Relaxed structures: PtAu2In

In PtAu2In, every Au atom was replaced by Cu, Zn or Ag. Each began in the structure of PtAu2In, and the atoms and the lattice relaxed within its symmetry.

PtAu2In (I-4m2), relaxed in PBEsol (our DFT code):
{"group": "I-4m2", "cell": {"a": 4.05, "c": 8.352}, "sites": [["Au", "2b", 0, 0, 0.5], ["Au", "2d", 0, 0.5, 0.75], ["In", "2c", 0, 0.5, 0.25], ["Pt", "2a", 0, 0, 0]]}

PtAu2In (I-4m2), relaxed in LDA (GPAW):
{"group": "I-4m2", "cell": {"a": 4.028, "c": 8.286}, "sites": [["Au", "2b", 0, 0, 0.5], ["Au", "2d", 0, 0.5, 0.75], ["In", "2c", 0, 0.5, 0.25], ["Pt", "2a", 0, 0, 0]]}

PtAu2In (I-4m2), relaxed in mBEEF (VASP):
{"group": "I-4m2", "cell": {"a": 4.036, "c": 8.331}, "sites": [["Au", "2b", 0, 0, 0.5], ["Au", "2d", 0, 0.5, 0.75], ["In", "2c", 0, 0.5, 0.25], ["Pt", "2a", 0, 0, 0]]}

PtAu2In (I-4m2), relaxed in r2SCAN+SOC (our DFT code):
{"group": "I-4m2", "cell": {"a": 4.074, "c": 8.387}, "sites": [["Au", "2b", 0, 0, 0.5], ["Au", "2d", 0, 0.5, 0.75], ["In", "2c", 0, 0.5, 0.25], ["Pt", "2a", 0, 0, 0]]}

PtAu2In (I-4m2), relaxed in HSE06 (our DFT code):
{"group": "I-4m2", "cell": {"a": 4.079, "c": 8.408}, "sites": [["Au", "2b", 0, 0, 0.5], ["Au", "2d", 0, 0.5, 0.75], ["In", "2c", 0, 0.5, 0.25], ["Pt", "2a", 0, 0, 0]]}

PtAu2In (I-4m2), relaxed in HSEsol+SOC (our DFT code):
{"group": "I-4m2", "cell": {"a": 4.034, "c": 8.295}, "sites": [["Au", "2b", 0, 0, 0.5], ["Au", "2d", 0, 0.5, 0.75], ["In", "2c", 0, 0.5, 0.25], ["Pt", "2a", 0, 0, 0]]}

PtAu2In (I-4m2), relaxed in AM05 (SIESTA):
{"group": "I-4m2", "cell": {"a": 4.074, "c": 8.335}, "sites": [["Au", "2b", 0, 0, 0.5], ["Au", "2d", 0, 0.5, 0.75], ["In", "2c", 0, 0.5, 0.25], ["Pt", "2a", 0, 0, 0]]}

PtCu2In (I-4m2), relaxed in PBEsol (our DFT code):
{"group": "I-4m2", "cell": {"a": 3.822, "c": 7.888}, "sites": [["Cu", "2b", 0, 0, 0.5], ["Cu", "2d", 0, 0.5, 0.75], ["In", "2c", 0, 0.5, 0.25], ["Pt", "2a", 0, 0, 0]]}

PtCu2In (I-4m2), relaxed in LDA (GPAW):
{"group": "I-4m2", "cell": {"a": 3.784, "c": 7.807}, "sites": [["Cu", "2b", 0, 0, 0.5], ["Cu", "2d", 0, 0.5, 0.75], ["In", "2c", 0, 0.5, 0.25], ["Pt", "2a", 0, 0, 0]]}

PtCu2In (I-4m2), relaxed in mBEEF (VASP):
{"group": "I-4m2", "cell": {"a": 3.827, "c": 7.875}, "sites": [["Cu", "2b", 0, 0, 0.5], ["Cu", "2d", 0, 0.5, 0.75], ["In", "2c", 0, 0.5, 0.25], ["Pt", "2a", 0, 0, 0]]}

PtCu2In (I-4m2), relaxed in r2SCAN+SOC (our DFT code):
{"group": "I-4m2", "cell": {"a": 3.847, "c": 7.899}, "sites": [["Cu", "2b", 0, 0, 0.5], ["Cu", "2d", 0, 0.5, 0.75], ["In", "2c", 0, 0.5, 0.25], ["Pt", "2a", 0, 0, 0]]}

PtCu2In (I-4m2), relaxed in HSE06 (our DFT code):
{"group": "I-4m2", "cell": {"a": 3.876, "c": 7.921}, "sites": [["Cu", "2b", 0, 0, 0.5], ["Cu", "2d", 0, 0.5, 0.75], ["In", "2c", 0, 0.5, 0.25], ["Pt", "2a", 0, 0, 0]]}

PtCu2In (I-4m2), relaxed in HSEsol+SOC (our DFT code):
{"group": "I-4m2", "cell": {"a": 3.812, "c": 7.896}, "sites": [["Cu", "2b", 0, 0, 0.5], ["Cu", "2d", 0, 0.5, 0.75], ["In", "2c", 0, 0.5, 0.25], ["Pt", "2a", 0, 0, 0]]}

PtCu2In (I-4m2), relaxed in AM05 (SIESTA):
{"group": "I-4m2", "cell": {"a": 3.85, "c": 7.858}, "sites": [["Cu", "2b", 0, 0, 0.5], ["Cu", "2d", 0, 0.5, 0.75], ["In", "2c", 0, 0.5, 0.25], ["Pt", "2a", 0, 0, 0]]}

PtZn2In (I-4m2), relaxed in PBEsol (our DFT code):
{"group": "I-4m2", "cell": {"a": 3.993, "c": 7.857}, "sites": [["In", "2c", 0, 0.5, 0.25], ["Pt", "2a", 0, 0, 0], ["Zn", "2b", 0, 0, 0.5], ["Zn", "2d", 0, 0.5, 0.75]]}

PtZn2In (I-4m2), relaxed in LDA (GPAW):
{"group": "I-4m2", "cell": {"a": 3.939, "c": 7.787}, "sites": [["In", "2c", 0, 0.5, 0.25], ["Pt", "2a", 0, 0, 0], ["Zn", "2b", 0, 0, 0.5], ["Zn", "2d", 0, 0.5, 0.75]]}

PtZn2In (I-4m2), relaxed in mBEEF (VASP):
{"group": "I-4m2", "cell": {"a": 4.016, "c": 7.816}, "sites": [["In", "2c", 0, 0.5, 0.25], ["Pt", "2a", 0, 0, 0], ["Zn", "2b", 0, 0, 0.5], ["Zn", "2d", 0, 0.5, 0.75]]}

PtZn2In (I-4m2), relaxed in r2SCAN+SOC (our DFT code):
{"group": "I-4m2", "cell": {"a": 4.014, "c": 7.885}, "sites": [["In", "2c", 0, 0.5, 0.25], ["Pt", "2a", 0, 0, 0], ["Zn", "2b", 0, 0, 0.5], ["Zn", "2d", 0, 0.5, 0.75]]}

PtZn2In (I-4m2), relaxed in HSE06 (our DFT code):
{"group": "I-4m2", "cell": {"a": 4.025, "c": 7.956}, "sites": [["In", "2c", 0, 0.5, 0.25], ["Pt", "2a", 0, 0, 0], ["Zn", "2b", 0, 0, 0.5], ["Zn", "2d", 0, 0.5, 0.75]]}

PtZn2In (I-4m2), relaxed in HSEsol+SOC (our DFT code):
{"group": "I-4m2", "cell": {"a": 3.978, "c": 7.866}, "sites": [["In", "2c", 0, 0.5, 0.25], ["Pt", "2a", 0, 0, 0], ["Zn", "2b", 0, 0, 0.5], ["Zn", "2d", 0, 0.5, 0.75]]}

PtZn2In (I-4m2), relaxed in AM05 (SIESTA):
{"group": "I-4m2", "cell": {"a": 3.995, "c": 7.838}, "sites": [["In", "2c", 0, 0.5, 0.25], ["Pt", "2a", 0, 0, 0], ["Zn", "2b", 0, 0, 0.5], ["Zn", "2d", 0, 0.5, 0.75]]}

PtAg2In (I-4m2), relaxed in PBEsol (our DFT code) (doubtful: it relaxed to a cell whose proportions differ from the given one's by over 8%):
{"group": "I-4m2", "cell": {"a": 4.155, "c": 7.854}, "sites": [["Ag", "2b", 0, 0, 0.5], ["Ag", "2d", 0, 0.5, 0.75], ["In", "2c", 0, 0.5, 0.25], ["Pt", "2a", 0, 0, 0]]}

PtAg2In (I-4m2), relaxed in LDA (GPAW) (doubtful: it relaxed to a cell whose proportions differ from the given one's by over 8%):
{"group": "I-4m2", "cell": {"a": 4.121, "c": 7.722}, "sites": [["Ag", "2b", 0, 0, 0.5], ["Ag", "2d", 0, 0.5, 0.75], ["In", "2c", 0, 0.5, 0.25], ["Pt", "2a", 0, 0, 0]]}

PtAg2In (I-4m2), relaxed in mBEEF (VASP):
{"group": "I-4m2", "cell": {"a": 4.294, "c": 7.472}, "sites": [["Ag", "2b", 0, 0, 0.5], ["Ag", "2d", 0, 0.5, 0.75], ["In", "2c", 0, 0.5, 0.25], ["Pt", "2a", 0, 0, 0]]}

PtAg2In (I-4m2), relaxed in r2SCAN+SOC (our DFT code):
{"group": "I-4m2", "cell": {"a": 4.312, "c": 7.483}, "sites": [["Ag", "2b", 0, 0, 0.5], ["Ag", "2d", 0, 0.5, 0.75], ["In", "2c", 0, 0.5, 0.25], ["Pt", "2a", 0, 0, 0]]}

PtAg2In (I-4m2), relaxed in HSE06 (our DFT code):
{"group": "I-4m2", "cell": {"a": 4.269, "c": 7.701}, "sites": [["Ag", "2b", 0, 0, 0.5], ["Ag", "2d", 0, 0.5, 0.75], ["In", "2c", 0, 0.5, 0.25], ["Pt", "2a", 0, 0, 0]]}

PtAg2In (I-4m2), relaxed in HSEsol+SOC (our DFT code):
{"group": "I-4m2", "cell": {"a": 4.211, "c": 7.613}, "sites": [["Ag", "2b", 0, 0, 0.5], ["Ag", "2d", 0, 0.5, 0.75], ["In", "2c", 0, 0.5, 0.25], ["Pt", "2a", 0, 0, 0]]}

PtAg2In (I-4m2), relaxed in AM05 (SIESTA):
{"group": "I-4m2", "cell": {"a": 4.321, "c": 7.353}, "sites": [["Ag", "2b", 0, 0, 0.5], ["Ag", "2d", 0, 0.5, 0.75], ["In", "2c", 0, 0.5, 0.25], ["Pt", "2a", 0, 0, 0]]}

PtZn2In (I-4m2), held on the lattice of PtAu2In, relaxed in r2SCAN (our DFT code):
{"group": "I-4m2", "cell": {"a": 4.079, "c": 8.412}, "sites": [["In", "2c", 0, 0.5, 0.25], ["Pt", "2a", 0, 0, 0], ["Zn", "2b", 0, 0, 0.5], ["Zn", "2d", 0, 0.5, 0.75]]}

PtZn2In (I-4m2), held on the lattice of PtAu2In, relaxed in PBEsol (our DFT code):
{"group": "I-4m2", "cell": {"a": 4.05, "c": 8.352}, "sites": [["In", "2c", 0, 0.5, 0.25], ["Pt", "2a", 0, 0, 0], ["Zn", "2b", 0, 0, 0.5], ["Zn", "2d", 0, 0.5, 0.75]]}

PtZn2In (I-4m2), held on the lattice of PtAu2In, relaxed in LDA (GPAW):
{"group": "I-4m2", "cell": {"a": 4.028, "c": 8.286}, "sites": [["In", "2c", 0, 0.5, 0.25], ["Pt", "2a", 0, 0, 0], ["Zn", "2b", 0, 0, 0.5], ["Zn", "2d", 0, 0.5, 0.75]]}

PtZn2In (I-4m2), held on the lattice of PtAu2In, relaxed in mBEEF (VASP):
{"group": "I-4m2", "cell": {"a": 4.036, "c": 8.332}, "sites": [["In", "2c", 0, 0.5, 0.25], ["Pt", "2a", 0, 0, 0], ["Zn", "2b", 0, 0, 0.5], ["Zn", "2d", 0, 0.5, 0.75]]}

PtZn2In (I-4m2), held on the lattice of PtAu2In, relaxed in r2SCAN+SOC (our DFT code):
{"group": "I-4m2", "cell": {"a": 4.074, "c": 8.387}, "sites": [["In", "2c", 0, 0.5, 0.25], ["Pt", "2a", 0, 0, 0], ["Zn", "2b", 0, 0, 0.5], ["Zn", "2d", 0, 0.5, 0.75]]}

PtZn2In (I-4m2), held on the lattice of PtAu2In, relaxed in HSE06 (our DFT code):
{"group": "I-4m2", "cell": {"a": 4.079, "c": 8.408}, "sites": [["In", "2c", 0, 0.5, 0.25], ["Pt", "2a", 0, 0, 0], ["Zn", "2b", 0, 0, 0.5], ["Zn", "2d", 0, 0.5, 0.75]]}

PtZn2In (I-4m2), held on the lattice of PtAu2In, relaxed in HSEsol+SOC (our DFT code):
{"group": "I-4m2", "cell": {"a": 4.034, "c": 8.295}, "sites": [["In", "2c", 0, 0.5, 0.25], ["Pt", "2a", 0, 0, 0], ["Zn", "2b", 0, 0, 0.5], ["Zn", "2d", 0, 0.5, 0.75]]}

PtZn2In (I-4m2), held on the lattice of PtAu2In, relaxed in AM05 (SIESTA):
{"group": "I-4m2", "cell": {"a": 4.073, "c": 8.337}, "sites": [["In", "2c", 0, 0.5, 0.25], ["Pt", "2a", 0, 0, 0], ["Zn", "2b", 0, 0, 0.5], ["Zn", "2d", 0, 0.5, 0.75]]}
